Computed properties of MnAu5Ag2 (I4/mmm)

The starting structure is a calculated one from the Alexandria database (agm003479557).

We optimised the atoms and lattice with plane-wave PBEsol in VASP, keeping the symmetry. We then ran the hybrid HSE06 (our DFT code) on the result.

Computing times, on virtual CPUs of a shared AMD EPYC server
Method | k-points | One run
PBEsol (VASP) | 10×10×10 | not given
mBEEF (VASP) | 10×10×10 | not given
r2SCAN+rVV10 (our DFT code) | 10×10×10 | 82 s on 2 CPUs
HSE06 (our DFT code) | 8×8×8 | 2.2 min on 16 CPUs
PBEsol+DMFT (w2dynamics) | 10×10×10 | not given
One run is the wall time to compute the 8-atom cell from scratch, at fixed geometry with those k-points, plus any analysis of its bands, orbitals and charges, which differs between methods. DMFT's k-points and times are for primitive cells, which can have fewer atoms, and one run covers its bands and all the iterations of its loop.

The formation energy's elemental references include antiferromagnetic fcc Mn. The anisotropy is the energy with the spins across an axis, as a mean over such directions, less that with them along it. Here that axis is the crystal's main axis of symmetry. It is the spin-orbit part alone, with no dipolar or shape energy, for a perfectly ordered crystal at 0 K, from the magnetic force theorem on a finer k-mesh than the one listed (in the first method, 16×16×16). In tests on 17 metals, PBEsol gave the measured sign for 16, but came within a factor of two for only 10. HSE06 tends to make a metal's bands too wide and its moments too large, so a GGA is often nearer to measurement. Bulk MnAu5Ag2 was computed with parallel spins. At its relaxed geometry under PBEsol, the lower of two antiparallel starts ends about 30 meV per magnetic atom higher, and no other order was tried.

The crystal is tetragonal, I4/mmm (No. 139), with a = 4.031 Å, c = 16.277 Å. Its sites are Mn 2a (0, 0, 0); Ag 4e (0, 0, 0.2513); Au 2b (0, 0, 1/2), 8g (0, 1/2, 0.1225).

Property | Method and value
Formation energy (eV/atom) | PBEsol gives −0.051
Spin moment per atom (μB) | PBEsol gives 0.54, HSE06 gives 0.58
Volume per atom (Å³) | PBEsol gives 16.53
Magnetocrystalline anisotropy (positive for an easy axis), in meV/atom | PBEsol gives −0.126

It has no band gap in PBEsol. It has none in HSE06 either. With levels on about a quarter more k-points along each axis than its usual fine mesh, PBEsol gives a magnetocrystalline anisotropy (positive for an easy axis) of −0.105 meV/atom. Dynamical mean-field theory (PBEsol+DMFT in w2dynamics; U = 6 eV and J = 0.76 eV on Mn d) describes the paramagnet at 600 K. Such results depend on U and J. The paramagnet is a metal whose carriers scatter strongly off the large moments of Mn, so no mass enhancement is given. It has unscreened d moments of up to 3.9 μB.

At 0 K, PBEsol in our DFT code finds no imaginary vibration at the zone centre.